Relaxed structures: Li2CdSiS2Se2

The S and Se atoms of Li2CdSiS2Se2 were arranged in different patterns on the sites that they share. All patterns used one cell of 16 atoms with 8 of these sites, and the atoms and the lattice relaxed.

Li2CdSiS2Se2 (Fmm2), relaxed in PBEsol (GPAW) (doubtful: two programs disagree under PBEsol):
{"group": "Fmm2", "cell": {"a": 7.775, "b": 7.976, "c": 11.293}, "sites": [["Cd", "4a", 0, 0, 0.766], ["Li", "8b", 0.25, 0.25, 0.0024], ["S", "8d", 0.2184, 0, 0.3847], ["Se", "8c", 0, 0.2224, 0.1415], ["Si", "4a", 0, 0, 0.2683]]}

Li2CdSiS2Se2 (Fmm2), relaxed in BEEF-vdW (VASP):
{"group": "Fmm2", "cell": {"a": 7.983, "b": 8.132, "c": 11.203}, "sites": [["Cd", "4a", 0, 0, 0.7646], ["Li", "8b", 0.25, 0.25, 0.0029], ["S", "8d", 0.2139, 0, 0.3865], ["Se", "8c", 0, 0.2186, 0.1392], ["Si", "4a", 0, 0, 0.2698]]}

Li2CdSiS2Se2 (Cc), relaxed in PBEsol (GPAW):
{"group": "Cc", "cell": {"a": 11.319, "b": 7.866, "c": 7.865, "beta": 90.74}, "sites": [["Cd", "4a", 0.4883, 0.2469, 0.5011], ["Li", "4a", 0.2302, 0.4863, 0.753], ["Li", "4a", 0.2474, 0.0135, 0.7559], ["S", "4a", 0.1046, 0.4689, 0.4998], ["S", "4a", 0.3728, 0.254, 0.7766], ["Se", "4a", 0.1155, 0.0277, 0.5025], ["Se", "4a", 0.3611, 0.253, 0.2173], ["Si", "4a", 0.4886, 0.2471, 0.9938]]}

Li2CdSiS2Se2 (Pc), relaxed in PBEsol (GPAW):
{"group": "Pc", "cell": {"a": 6.842, "b": 7.874, "c": 7.864, "beta": 124.34}, "sites": [["Cd", "2a", 0.4775, 0.2465, 0.7399], ["Li", "2a", 0.9579, 0.4861, 0.2342], ["Li", "2a", 0.9948, 0.0134, 0.251], ["S", "2a", 0.2405, 0.0292, 0.1207], ["S", "2a", 0.7092, 0.2423, 0.1312], ["Se", "2a", 0.2275, 0.4702, 0.1155], ["Se", "2a", 0.7325, 0.2441, 0.5837], ["Si", "2a", 0.4771, 0.2419, 0.2324]]}

Li2CdSiS2Se2 (Pm), relaxed in PBEsol (GPAW) (doubtful: two programs disagree under PBEsol):
{"group": "Pm", "cell": {"a": 6.883, "b": 7.868, "c": 6.89, "beta": 110.32}, "sites": [["Cd", "1a", 0.2441, 0, 0.7625], ["Cd", "1b", 0.7338, 0.5, 0.2603], ["Li", "2c", 0.2318, 0.2526, 0.237], ["Li", "2c", 0.7457, 0.2526, 0.7853], ["S", "1a", 0.6372, 0, 0.9281], ["S", "1b", 0.5747, 0.5, 0.8654], ["S", "2c", 0.1209, 0.2819, 0.8715], ["Se", "1a", 0.0869, 0, 0.3556], ["Se", "1b", 0.1422, 0.5, 0.4113], ["Se", "2c", 0.6121, 0.2229, 0.3942], ["Si", "1a", 0.7348, 0, 0.2598], ["Si", "1b", 0.2422, 0.5, 0.7639]]}

Li2CdSiS2Se2 (Pm), relaxed in BEEF-vdW (VASP):
{"group": "Pm", "cell": {"a": 6.898, "b": 8.051, "c": 6.91, "beta": 108.68}, "sites": [["Cd", "1a", 0.2445, 0, 0.7621], ["Cd", "1b", 0.7351, 0.5, 0.2618], ["Li", "2c", 0.2316, 0.2544, 0.2381], ["Li", "2c", 0.744, 0.2546, 0.7824], ["S", "1a", 0.6444, 0, 0.929], ["S", "1b", 0.5721, 0.5, 0.8604], ["S", "2c", 0.1194, 0.2865, 0.8758], ["Se", "1a", 0.0862, 0, 0.35], ["Se", "1b", 0.1482, 0.5, 0.4152], ["Se", "2c", 0.6094, 0.2192, 0.3937], ["Si", "1a", 0.735, 0, 0.2574], ["Si", "1b", 0.2426, 0.5, 0.767]]}
